Zr4CoRh (P4/nmm)

This crystal was derived from Ti2Rh (I4/mmm) by replacing Ti by Zr, then making a 2 + 2 superlattice of Rh and Co (001) planes.

VASP relaxed the cell in r2SCAN, with PBE PAW potentials (Co, Zr_sv, Rh_pv), a 450 eV cutoff, Gaussian smearing of 0.1 eV. That geometry also served for SOGGA (VASP). A copy was also relaxed with PBEsol (GPAW) and the machine-learned potential MACE-MPA-0.

Computing times, on virtual CPUs of a shared Intel Xeon server
Method | k-points | One run
r2SCAN (VASP) | 10×10×2 | not given
r2SCAN (GPAW) | 10×10×2 | 29 min on 8 CPUs
PBEsol (GPAW) | 10×10×2 | 7.1 min on 8 CPUs
SOGGA (VASP) | 10×10×2 | not given
MACE-MPA-0 | n/a | under 1 s on 1 CPU
PBEsol+DMFT (w2dynamics) | 10×10×2 | not given
One run is the wall time to compute the 12-atom cell from scratch, at fixed geometry with those k-points, plus any analysis of its bands, orbitals and charges, which differs between methods. DMFT's k-points and times are for primitive cells, which can have fewer atoms, and one run covers its bands and all the iterations of its loop.

r2SCAN tends to overstate a metal's moments. SOGGA is a GGA for solids, which keeps the gradient expansion to second order. The density of states is a broadened average over interpolated bands, and can be 20% or more from the value at the Fermi level itself. The spins were started parallel, and another order may lie lower.

{"space_group": "P4/nmm (No. 129, origin choice 1)", "abc_angstrom": [3.269, 3.269, 21.375], "angles": [90, 90, 90], "sites": [["Zr", "2c", 0.5, 0, 0.0501], ["Zr", "2c", 0, 0.5, 0.452], ["Zr", "2c", 0, 0.5, 0.2977], ["Zr", "2c", 0.5, 0, 0.2], ["Co", "2c", 0, 0.5, 0.1244], ["Rh", "2c", 0.5, 0, 0.3753]]}

Property | r2SCAN | PBEsol | MACE-MPA-0 | SOGGA
Formation energy (eV/atom) | −0.403 | −0.383 | −0.377 | n/a
Spin moment per atom (μB) | 0.23 | 0.07 | n/a | 0.10
Volume per atom (Å³) | 19.03 | 18.15 | 19.05 | n/a
Bulk modulus (GPa) | n/a | n/a | 143 | n/a
Density of states within 0.4 eV of E_F (states/eV per atom) | 0.82 | 0.96 | n/a | 1.02

It has no band gap in r2SCAN. Dynamical mean-field theory (PBEsol+DMFT in w2dynamics; U = 7.3 eV and J = 0.88 eV on Co d; U = 4.5 eV and J = 0.67 eV on Rh d) describes the paramagnet at 600 K. Such results depend on U and J. The paramagnet is a metal whose quasiparticles are damped, so its mass enhancement is rough. It has a mass enhancement of 1.5 and no large unscreened d moment.

At 0 K, MACE-MPA-0 finds no imaginary vibration in a supercell of 48 atoms.